Relaxed structures: BaLaPd2Ga2

In BaLaPd2Ga2, one Pd atom in 8 was replaced by Co or Au. All runs used one cell of 24 atoms, in which the atoms and the lattice relaxed.

BaLaPd2Ga2 (P-3m1), relaxed in r2SCAN:
{"group": "P-3m1", "cell": {"a": 4.486, "c": 8.618}, "sites": [["Ba", "1a", 0, 0, 0], ["Ga", "2d", "1/3", "2/3", 0.7252], ["La", "1b", 0, 0, 0.5], ["Pd", "2d", "1/3", "2/3", 0.2838]]}

BaLaPd2Ga2 (P-3m1), relaxed in HSE06:
{"group": "P-3m1", "cell": {"a": 4.532, "c": 8.486}, "sites": [["Ba", "1a", 0, 0, 0], ["Ga", "2d", "1/3", "2/3", 0.7216], ["La", "1b", 0, 0, 0.5], ["Pd", "2d", "1/3", "2/3", 0.2853]]}

BaLaPd2Ga2 (P-3m1), relaxed in HSEsol:
{"group": "P-3m1", "cell": {"a": 4.515, "c": 8.198}, "sites": [["Ba", "1a", 0, 0, 0], ["Ga", "2d", "1/3", "2/3", 0.719], ["La", "1b", 0, 0, 0.5], ["Pd", "2d", "1/3", "2/3", 0.2902]]}

Co substituting for Pd in BaLaPd2Ga2 (P-3m1), 1 in 8, relaxed in r2SCAN:
{"group": "P3m1", "cell": {"a": 8.881, "c": 8.671}, "sites": [["Ba", "1b", "1/3", "2/3", 0.0139], ["Ba", "3d", 0.3428, 0.1714, 0.9921], ["Co", "1c", "2/3", "1/3", 0.3463], ["Ga", "1a", 0, 0, 0.2509], ["Ga", "1c", "2/3", "1/3", 0.6885], ["Ga", "3d", 0.1682, 0.3363, 0.733], ["Ga", "3d", 0.5132, 0.0264, 0.2809], ["La", "1b", "1/3", "2/3", 0.4985], ["La", "3d", 0.3215, 0.1607, 0.4958], ["Pd", "1a", 0, 0, 0.7287], ["Pd", "3d", 0.0046, 0.5023, 0.7148], ["Pd", "3d", 0.1687, 0.3374, 0.2745]]}

Co substituting for Pd in BaLaPd2Ga2 (P-3m1), 1 in 8, relaxed in PBEsol:
{"group": "P3m1", "cell": {"a": 8.857, "c": 8.311}, "sites": [["Ba", "1b", "1/3", "2/3", 0.9825], ["Ba", "3d", 0.3497, 0.1748, 0.0088], ["Co", "1c", "2/3", "1/3", 0.6404], ["Ga", "1a", 0, 0, 0.7654], ["Ga", "1c", "2/3", "1/3", 0.3244], ["Ga", "3d", 0.169, 0.3379, 0.2635], ["Ga", "3d", 0.5123, 0.0247, 0.7106], ["La", "1b", "1/3", "2/3", 0.5009], ["La", "3d", 0.3109, 0.1554, 0.5043], ["Pd", "1a", 0, 0, 0.2629], ["Pd", "3d", 0.0028, 0.5014, 0.2942], ["Pd", "3d", 0.1684, 0.3367, 0.7264]]}

Co substituting for Pd in BaLaPd2Ga2 (P-3m1), 1 in 8, relaxed in HSE06:
{"group": "P3m1", "cell": {"a": 8.946, "c": 8.599}, "sites": [["Ba", "1b", "1/3", "2/3", 0.9864], ["Ba", "3d", 0.3425, 0.1713, 0.0083], ["Co", "1c", "2/3", "1/3", 0.6551], ["Ga", "1a", 0, 0, 0.7466], ["Ga", "1c", "2/3", "1/3", 0.3108], ["Ga", "3d", 0.1681, 0.3363, 0.2704], ["Ga", "3d", 0.5137, 0.0274, 0.7166], ["La", "1b", "1/3", "2/3", 0.5013], ["La", "3d", 0.3236, 0.1618, 0.5047], ["Pd", "1a", 0, 0, 0.2696], ["Pd", "3d", 0.0042, 0.5021, 0.2858], ["Pd", "3d", 0.1688, 0.3376, 0.7243]]}

Co substituting for Pd in BaLaPd2Ga2 (P-3m1), 1 in 8, relaxed in HSEsol:
{"group": "P3m1", "cell": {"a": 8.852, "c": 8.431}, "sites": [["Ba", "1c", "2/3", "1/3", 0.9832], ["Ba", "3d", 0.1596, 0.3191, 0.0094], ["Co", "1a", 0, 0, 0.6459], ["Ga", "1a", 0, 0, 0.3215], ["Ga", "1b", "1/3", "2/3", 0.7584], ["Ga", "3d", 0.3055, 0.1527, 0.713], ["Ga", "3d", 0.5018, 0.0036, 0.2665], ["La", "1c", "2/3", "1/3", 0.4998], ["La", "3d", 0.1752, 0.3505, 0.5052], ["Pd", "1b", "1/3", "2/3", 0.2647], ["Pd", "3d", 0.3371, 0.1685, 0.2884], ["Pd", "3d", 0.5022, 0.0043, 0.7263]]}

Au substituting for Pd in BaLaPd2Ga2 (P-3m1), 1 in 8, relaxed in r2SCAN:
{"group": "P3m1", "cell": {"a": 9.017, "c": 8.577}, "sites": [["Au", "1a", 0, 0, 0.7206], ["Ba", "1c", "2/3", "1/3", 0.9992], ["Ba", "3d", 0.1661, 0.3322, 0.0009], ["Ga", "1a", 0, 0, 0.2807], ["Ga", "1b", "1/3", "2/3", 0.7297], ["Ga", "3d", 0.341, 0.1705, 0.7209], ["Ga", "3d", 0.5002, 0.0005, 0.2736], ["La", "1c", "2/3", "1/3", 0.4949], ["La", "3d", 0.1694, 0.3389, 0.4999], ["Pd", "1b", "1/3", "2/3", 0.28], ["Pd", "3d", 0.0021, 0.5011, 0.7163], ["Pd", "3d", 0.3327, 0.1663, 0.2867]]}

Au substituting for Pd in BaLaPd2Ga2 (P-3m1), 1 in 8, relaxed in PBEsol:
{"group": "P3m1", "cell": {"a": 9.016, "c": 8.162}, "sites": [["Au", "1b", "1/3", "2/3", 0.7008], ["Ba", "1a", 0, 0, 0.9867], ["Ba", "3d", 0.0132, 0.5066, 0.0038], ["Ga", "1b", "1/3", "2/3", 0.3122], ["Ga", "1c", "2/3", "1/3", 0.757], ["Ga", "3d", 0.1642, 0.3284, 0.7051], ["Ga", "3d", 0.3309, 0.1654, 0.2668], ["La", "1a", 0, 0, 0.4865], ["La", "3d", 0.5115, 0.0231, 0.5025], ["Pd", "1c", "2/3", "1/3", 0.2652], ["Pd", "3d", 0.1673, 0.3347, 0.3], ["Pd", "3d", 0.3357, 0.1678, 0.719]]}

Au substituting for Pd in BaLaPd2Ga2 (P-3m1), 1 in 8, relaxed in HSE06:
{"group": "P3m1", "cell": {"a": 9.122, "c": 8.424}, "sites": [["Au", "1a", 0, 0, 0.7152], ["Ba", "1c", "2/3", "1/3", 0.996], ["Ba", "3d", 0.1653, 0.3305, 0.0014], ["Ga", "1a", 0, 0, 0.2905], ["Ga", "1b", "1/3", "2/3", 0.7316], ["Ga", "3d", 0.3401, 0.17, 0.7142], ["Ga", "3d", 0.5004, 0.0009, 0.276], ["La", "1c", "2/3", "1/3", 0.4929], ["La", "3d", 0.1714, 0.3429, 0.501], ["Pd", "1b", "1/3", "2/3", 0.2795], ["Pd", "3d", 0.0018, 0.5009, 0.7149], ["Pd", "3d", 0.3324, 0.1662, 0.2906]]}

Au substituting for Pd in BaLaPd2Ga2 (P-3m1), 1 in 8, relaxed in HSEsol:
{"group": "P3m1", "cell": {"a": 9.067, "c": 8.172}, "sites": [["Au", "1c", "2/3", "1/3", 0.7056], ["Ba", "1b", "1/3", "2/3", 0.9894], ["Ba", "3d", 0.3425, 0.1713, 0.0033], ["Ga", "1a", 0, 0, 0.7449], ["Ga", "1c", "2/3", "1/3", 0.3056], ["Ga", "3d", 0.0049, 0.5024, 0.7069], ["Ga", "3d", 0.1677, 0.3355, 0.2724], ["La", "1b", "1/3", "2/3", 0.4882], ["La", "3d", 0.3157, 0.1579, 0.5021], ["Pd", "1a", 0, 0, 0.2747], ["Pd", "3d", 0.1657, 0.3314, 0.7147], ["Pd", "3d", 0.5007, 0.0015, 0.2977]]}
